Cubic CePd2In from first principles

This crystal was built from CeAu2In (Fm-3m) by replacing Au by Pd.

The geometry is from PBEsol (GPAW, 600 eV cutoff) under symmetry constraints. Values from the machine-learned potential SevenNet-0 and optPBE-vdW (VASP) follow a separate relaxation.

Computing times, on virtual CPUs of a shared Intel Xeon server
Method | k-points | One run
PBEsol (GPAW) | 10×10×10 | 2 min on 6 CPUs
optPBE-vdW (VASP) | 10×10×10 | not given
SevenNet-0 | n/a | under 1 s on 1 CPU
One run is the wall time to compute the 4-atom cell from scratch, at fixed geometry with those k-points, plus any analysis of its bands, orbitals and charges, which differs between methods.

A machine-learned potential finds that this structure, once disturbed, distorts and gains at least 23 meV per atom. The Fermi velocity is from interpolated bands, which at times puts it 10 to 20% too low. optPBE-vdW is a nonlocal van der Waals functional whose exchange was fitted to molecular dimers. The density of states is a broadened average over interpolated bands, and can be 20% or more from the value at the Fermi level itself. The spins were started parallel, and another order may lie lower.

Property | PBEsol | SevenNet-0 | optPBE-vdW
Formation energy (eV/atom) | −0.645 | −0.727 | −0.685
Spin moment per atom (μB) | 0.08 | n/a | 0.17
Volume per atom (Å³) | 19.69 | 20.63 | 21.00
Density of states at E_F (states/eV per atom) | 1.85 | n/a | 1.93
Highest phonon at Γ (cm⁻¹) | 138 | 106 | 130
Mean Fermi velocity (10⁵ m/s) | 2.0 | n/a | 1.9

It has no band gap in PBEsol, and the states at the Fermi level are mainly Ce f. The hybrid HSE06 in the program VASP has no result, as it failed a test of convergence.

A sample of this composition has been made, with a cell that fits P63/mmc (v.Gynz-Rekowski, 2001).

At 0 K, PBEsol finds no imaginary vibration at the zone centre, though PBEsol in the program VASP finds it unstable against strain.

The crystal is cubic (Fm-3m). Its primitive cell in fractional coordinates:
a, b, c = 4.811, 4.811, 4.811 Å; α, β, γ = 60°, 60°, 60°
In 0.5 0.5 0.5
Ce 0 0 0
Pd 0.25 0.25 0.25
Pd 0.75 0.75 0.75